Relaxed structures: Ti4InSnC2

In Ti4InSnC2, every Ti atom was replaced by Sc, Nb or Ta. Each began in the structure of Ti4InSnC2, and the atoms and the lattice relaxed within its symmetry.

Ti4InSnC2 (P-6m2), relaxed in PBEsol (our DFT code):
{"group": "P-6m2", "cell": {"a": 3.124, "c": 13.823}, "sites": [["C", "2i", "2/3", "1/3", 0.2519], ["In", "1a", 0, 0, 0], ["Sn", "1d", "1/3", "2/3", 0.5], ["Ti", "2g", 0, 0, 0.3325], ["Ti", "2h", "1/3", "2/3", 0.1728]]}

Ti4InSnC2 (P-6m2), relaxed in GAM (VASP):
{"group": "P-6m2", "cell": {"a": 3.132, "c": 14.054}, "sites": [["C", "2i", "2/3", "1/3", 0.2526], ["In", "1a", 0, 0, 0], ["Sn", "1d", "1/3", "2/3", 0.5], ["Ti", "2g", 0, 0, 0.3332], ["Ti", "2h", "1/3", "2/3", 0.1747]]}

Ti4InSnC2 (P-6m2), relaxed in r2SCAN+SOC (our DFT code):
{"group": "P-6m2", "cell": {"a": 3.148, "c": 13.921}, "sites": [["C", "2i", "2/3", "1/3", 0.2521], ["In", "1a", 0, 0, 0], ["Sn", "1d", "1/3", "2/3", 0.5], ["Ti", "2g", 0, 0, 0.3325], ["Ti", "2h", "1/3", "2/3", 0.173]]}

Ti4InSnC2 (P-6m2), relaxed in HSEsol (our DFT code):
{"group": "P-6m2", "cell": {"a": 3.11, "c": 13.753}, "sites": [["C", "2i", "2/3", "1/3", 0.2522], ["In", "1a", 0, 0, 0], ["Sn", "1d", "1/3", "2/3", 0.5], ["Ti", "2g", 0, 0, 0.333], ["Ti", "2h", "1/3", "2/3", 0.1734]]}

Ti4InSnC2 (P-6m2), relaxed in HSE06 (our DFT code):
{"group": "P-6m2", "cell": {"a": 3.133, "c": 13.871}, "sites": [["C", "2i", "2/3", "1/3", 0.2523], ["In", "1a", 0, 0, 0], ["Sn", "1d", "1/3", "2/3", 0.5], ["Ti", "2g", 0, 0, 0.3327], ["Ti", "2h", "1/3", "2/3", 0.1739]]}

Sc4InSnC2 (P-6m2), relaxed in PBEsol (our DFT code):
{"group": "P-6m2", "cell": {"a": 3.325, "c": 14.959}, "sites": [["C", "2i", "2/3", "1/3", 0.2533], ["In", "1a", 0, 0, 0], ["Sc", "2g", 0, 0, 0.3331], ["Sc", "2h", "1/3", "2/3", 0.1711], ["Sn", "1d", "1/3", "2/3", 0.5]]}

Sc4InSnC2 (P-6m2), relaxed in GAM (VASP):
{"group": "P-6m2", "cell": {"a": 3.355, "c": 15.339}, "sites": [["C", "2i", "2/3", "1/3", 0.2542], ["In", "1a", 0, 0, 0], ["Sc", "2g", 0, 0, 0.333], ["Sc", "2h", "1/3", "2/3", 0.1733], ["Sn", "1d", "1/3", "2/3", 0.5]]}

Sc4InSnC2 (P-6m2), relaxed in r2SCAN+SOC (our DFT code):
{"group": "P-6m2", "cell": {"a": 3.362, "c": 15.021}, "sites": [["C", "2i", "2/3", "1/3", 0.2533], ["In", "1a", 0, 0, 0], ["Sc", "2g", 0, 0, 0.3326], ["Sc", "2h", "1/3", "2/3", 0.1705], ["Sn", "1d", "1/3", "2/3", 0.5]]}

Sc4InSnC2 (P-6m2), relaxed in HSE06 (our DFT code):
{"group": "P-6m2", "cell": {"a": 3.36, "c": 15.015}, "sites": [["C", "2i", "2/3", "1/3", 0.2539], ["In", "1a", 0, 0, 0], ["Sc", "2g", 0, 0, 0.333], ["Sc", "2h", "1/3", "2/3", 0.1715], ["Sn", "1d", "1/3", "2/3", 0.5]]}

Nb4InSnC2 (P-6m2), relaxed in PBEsol (our DFT code):
{"group": "P-6m2", "cell": {"a": 3.192, "c": 14.056}, "sites": [["C", "2i", "2/3", "1/3", 0.2516], ["In", "1a", 0, 0, 0], ["Nb", "2g", 0, 0, 0.3351], ["Nb", "2h", "1/3", "2/3", 0.1694], ["Sn", "1d", "1/3", "2/3", 0.5]]}

Nb4InSnC2 (P-6m2), relaxed in GAM (VASP):
{"group": "P-6m2", "cell": {"a": 3.167, "c": 14.405}, "sites": [["C", "2i", "2/3", "1/3", 0.252], ["In", "1a", 0, 0, 0], ["Nb", "2g", 0, 0, 0.3354], ["Nb", "2h", "1/3", "2/3", 0.1707], ["Sn", "1d", "1/3", "2/3", 0.5]]}

Nb4InSnC2 (P-6m2), relaxed in r2SCAN+SOC (our DFT code):
{"group": "P-6m2", "cell": {"a": 3.22, "c": 14.125}, "sites": [["C", "2i", "2/3", "1/3", 0.2519], ["In", "1a", 0, 0, 0], ["Nb", "2g", 0, 0, 0.3353], ["Nb", "2h", "1/3", "2/3", 0.1698], ["Sn", "1d", "1/3", "2/3", 0.5]]}

Nb4InSnC2 (P-6m2), relaxed in HSE06 (our DFT code):
{"group": "P-6m2", "cell": {"a": 3.203, "c": 14.087}, "sites": [["C", "2i", "2/3", "1/3", 0.2517], ["In", "1a", 0, 0, 0], ["Nb", "2g", 0, 0, 0.3344], ["Nb", "2h", "1/3", "2/3", 0.1704], ["Sn", "1d", "1/3", "2/3", 0.5]]}

Ta4InSnC2 (P-6m2), relaxed in PBEsol (our DFT code):
{"group": "P-6m2", "cell": {"a": 3.176, "c": 14.045}, "sites": [["C", "2i", "2/3", "1/3", 0.2516], ["In", "1a", 0, 0, 0], ["Sn", "1d", "1/3", "2/3", 0.5], ["Ta", "2g", 0, 0, 0.3351], ["Ta", "2h", "1/3", "2/3", 0.1687]]}

Ta4InSnC2 (P-6m2), relaxed in GAM (VASP):
{"group": "P-6m2", "cell": {"a": 3.147, "c": 14.393}, "sites": [["C", "2i", "2/3", "1/3", 0.2521], ["In", "1a", 0, 0, 0], ["Sn", "1d", "1/3", "2/3", 0.5], ["Ta", "2g", 0, 0, 0.335], ["Ta", "2h", "1/3", "2/3", 0.1701]]}

Ta4InSnC2 (P-6m2), relaxed in r2SCAN+SOC (our DFT code):
{"group": "P-6m2", "cell": {"a": 3.196, "c": 14.09}, "sites": [["C", "2i", "2/3", "1/3", 0.2519], ["In", "1a", 0, 0, 0], ["Sn", "1d", "1/3", "2/3", 0.5], ["Ta", "2g", 0, 0, 0.3351], ["Ta", "2h", "1/3", "2/3", 0.1692]]}

Ta4InSnC2 (P-6m2), relaxed in HSEsol (our DFT code):
{"group": "P-6m2", "cell": {"a": 3.172, "c": 13.959}, "sites": [["C", "2i", "2/3", "1/3", 0.2518], ["In", "1a", 0, 0, 0], ["Sn", "1d", "1/3", "2/3", 0.5], ["Ta", "2g", 0, 0, 0.3351], ["Ta", "2h", "1/3", "2/3", 0.1694]]}

Ta4InSnC2 (P-6m2), relaxed in HSE06 (our DFT code):
{"group": "P-6m2", "cell": {"a": 3.193, "c": 14.063}, "sites": [["C", "2i", "2/3", "1/3", 0.252], ["In", "1a", 0, 0, 0], ["Sn", "1d", "1/3", "2/3", 0.5], ["Ta", "2g", 0, 0, 0.3348], ["Ta", "2h", "1/3", "2/3", 0.1699]]}

Sc4InSnC2 (P-6m2), held on the lattice of Ti4InSnC2, relaxed in r2SCAN (our DFT code):
{"group": "P-6m2", "cell": {"a": 3.149, "c": 13.926}, "sites": [["C", "2i", "2/3", "1/3", 0.2522], ["In", "1a", 0, 0, 0], ["Sc", "2g", 0, 0, 0.3361], ["Sc", "2h", "1/3", "2/3", 0.1649], ["Sn", "1d", "1/3", "2/3", 0.5]]}

Sc4InSnC2 (P-6m2), held on the lattice of Ti4InSnC2, relaxed in PBEsol (our DFT code):
{"group": "P-6m2", "cell": {"a": 3.124, "c": 13.823}, "sites": [["C", "2i", "2/3", "1/3", 0.252], ["In", "1a", 0, 0, 0], ["Sc", "2g", 0, 0, 0.3366], ["Sc", "2h", "1/3", "2/3", 0.165], ["Sn", "1d", "1/3", "2/3", 0.5]]}

Sc4InSnC2 (P-6m2), held on the lattice of Ti4InSnC2, relaxed in GAM (VASP):
{"group": "P-6m2", "cell": {"a": 3.133, "c": 14.055}, "sites": [["C", "2i", "2/3", "1/3", 0.2528], ["In", "1a", 0, 0, 0], ["Sc", "2g", 0, 0, 0.3368], ["Sc", "2h", "1/3", "2/3", 0.1671], ["Sn", "1d", "1/3", "2/3", 0.5]]}

Sc4InSnC2 (P-6m2), held on the lattice of Ti4InSnC2, relaxed in r2SCAN+SOC (our DFT code):
{"group": "P-6m2", "cell": {"a": 3.148, "c": 13.921}, "sites": [["C", "2i", "2/3", "1/3", 0.2522], ["In", "1a", 0, 0, 0], ["Sc", "2g", 0, 0, 0.3362], ["Sc", "2h", "1/3", "2/3", 0.165], ["Sn", "1d", "1/3", "2/3", 0.5]]}

Sc4InSnC2 (P-6m2), held on the lattice of Ti4InSnC2, relaxed in HSE06 (our DFT code):
{"group": "P-6m2", "cell": {"a": 3.133, "c": 13.872}, "sites": [["C", "2i", "2/3", "1/3", 0.2526], ["In", "1a", 0, 0, 0], ["Sc", "2g", 0, 0, 0.3363], ["Sc", "2h", "1/3", "2/3", 0.1656], ["Sn", "1d", "1/3", "2/3", 0.5]]}
